Relaxed structures: Zr6VSb2

In Zr6VSb2, a fraction x of the Zr atoms was replaced by Hf. Every composition used one cell of 9 atoms with 6 of these sites, and the atoms and the lattice relaxed.

Zr6VSb2 (P-62m), relaxed in PBEsol (our DFT code):
{"group": "P-62m", "cell": {"a": 7.71, "c": 3.686}, "sites": [["Sb", "2d", "1/3", "2/3", 0.5], ["V", "1a", 0, 0, 0], ["Zr", "3f", 0, 0.5989, 0], ["Zr", "3g", 0, 0.2438, 0.5]]}

Zr6VSb2 (P-62m), relaxed in OFR2 (VASP):
{"group": "P-62m", "cell": {"a": 7.723, "c": 3.731}, "sites": [["Sb", "2d", "1/3", "2/3", 0.5], ["V", "1a", 0, 0, 0], ["Zr", "3f", 0, 0.5992, 0], ["Zr", "3g", 0, 0.2431, 0.5]]}

Zr6VSb2 (P-62m), relaxed in HSE06 (our DFT code):
{"group": "P-62m", "cell": {"a": 7.739, "c": 3.751}, "sites": [["Sb", "2d", "1/3", "2/3", 0.5], ["V", "1a", 0, 0, 0], ["Zr", "3f", 0, 0.5985, 0], ["Zr", "3g", 0, 0.2411, 0.5]]}

HfZr5VSb2 (Amm2), relaxed in r2SCAN (our DFT code):
{"group": "Amm2", "cell": {"a": 3.752, "b": 13.527, "c": 7.706}, "sites": [["Hf", "2a", 0, 0, 0.3941], ["Sb", "4e", 0.5, 0.1654, 0.4999], ["V", "2a", 0, 0, 0.0077], ["Zr", "2b", 0.5, 0, 0.7593], ["Zr", "4d", 0, 0.2013, 0.8003], ["Zr", "4e", 0.5, 0.1226, 0.1194]]}

Hf4Zr2VSb2 (Amm2), relaxed in r2SCAN (our DFT code):
{"group": "Amm2", "cell": {"a": 3.711, "b": 13.405, "c": 7.71}, "sites": [["Hf", "2a", 0, 0, 0.395], ["Hf", "2b", 0.5, 0, 0.7568], ["Hf", "4d", 0, 0.197, 0.8025], ["Sb", "4e", 0.5, 0.1659, 0.4999], ["V", "2a", 0, 0, 0.0031], ["Zr", "4e", 0.5, 0.1229, 0.1202]]}

Hf4Zr2VSb2 (Amm2), relaxed in OFR2 (VASP):
{"group": "Amm2", "cell": {"a": 3.672, "b": 13.325, "c": 7.677}, "sites": [["Hf", "2a", 0, 0, 0.3946], ["Hf", "2b", 0.5, 0, 0.7555], ["Hf", "4d", 0, 0.1963, 0.8028], ["Sb", "4e", 0.5, 0.166, 0.4999], ["V", "2a", 0, 0, 0.0019], ["Zr", "4e", 0.5, 0.1233, 0.1213]]}

Hf4Zr2VSb2 (Amm2), relaxed in HSE06 (our DFT code):
{"group": "Amm2", "cell": {"a": 3.727, "b": 13.521, "c": 7.619}, "sites": [["Hf", "2a", 0, 0, 0.3926], ["Hf", "2b", 0.5, 0, 0.7615], ["Hf", "4d", 0, 0.1995, 0.8028], ["Sb", "4e", 0.5, 0.1654, 0.4992], ["V", "2a", 0, 0, 0.013], ["Zr", "4e", 0.5, 0.124, 0.1144]]}

Hf5ZrVSb2 (Amm2), relaxed in r2SCAN (our DFT code):
{"group": "Amm2", "cell": {"a": 3.716, "b": 13.214, "c": 7.779}, "sites": [["Hf", "2a", 0, 0, 0.397], ["Hf", "4d", 0, 0.1959, 0.8035], ["Hf", "4e", 0.5, 0.1184, 0.1267], ["Sb", "4e", 0.5, 0.1684, 0.5002], ["V", "2a", 0, 0, 0.9885], ["Zr", "2b", 0.5, 0, 0.7538]]}

Hf6VSb2 (P-62m), relaxed in OFR2 (VASP):
{"group": "P-62m", "cell": {"a": 7.634, "c": 3.681}, "sites": [["Hf", "3f", 0, 0.6075, 0], ["Hf", "3g", 0, 0.2432, 0.5], ["Sb", "2d", "1/3", "2/3", 0.5], ["V", "1a", 0, 0, 0]]}
